Relaxed structures: La2O3

One point defect at a time was put into La2O3: O vacancy (6-fold site); La interstitial; Cu interstitial. The perfect cell has 30 atoms. Its lattice was held, and the atoms relaxed.

A neutral O vacancy (6-fold site) in La2O3 (P-3m1), 30-atom cell, relaxed in PBEsol (VASP):
{"group": "P-31m", "cell": {"a": 6.763, "c": 12.072}, "sites": [["La", "6k", 0, 0.3318, 0.6209], ["La", "6k", 0, 0.3417, 0.126], ["O", "1b", 0, 0, 0.5], ["O", "2c", "1/3", "2/3", 0], ["O", "2d", "1/3", "2/3", 0.5], ["O", "6k", 0, 0.3263, 0.8215], ["O", "6k", 0, 0.337, 0.3255]]}

A neutral Cu interstitial in La2O3 (P-3m1), 30-atom cell, spin-polarized, relaxed in PBEsol (VASP):
{"group": "P31m", "cell": {"a": 6.763, "c": 12.072}, "sites": [["Cu", "1a", 0, 0, 0.7811], ["La", "3c", 0, 0.3228, 0.6242], ["La", "3c", 0, 0.3234, 0.1273], ["La", "3c", 0, 0.6413, 0.8849], ["La", "3c", 0, 0.6616, 0.3803], ["O", "1a", 0, 0, 0.0188], ["O", "1a", 0, 0, 0.5008], ["O", "2b", "1/3", "2/3", 0.4961], ["O", "2b", "1/3", "2/3", 0.9951], ["O", "3c", 0, 0.3155, 0.8313], ["O", "3c", 0, 0.3278, 0.3243], ["O", "3c", 0, 0.6446, 0.6805], ["O", "3c", 0, 0.659, 0.1786]]}
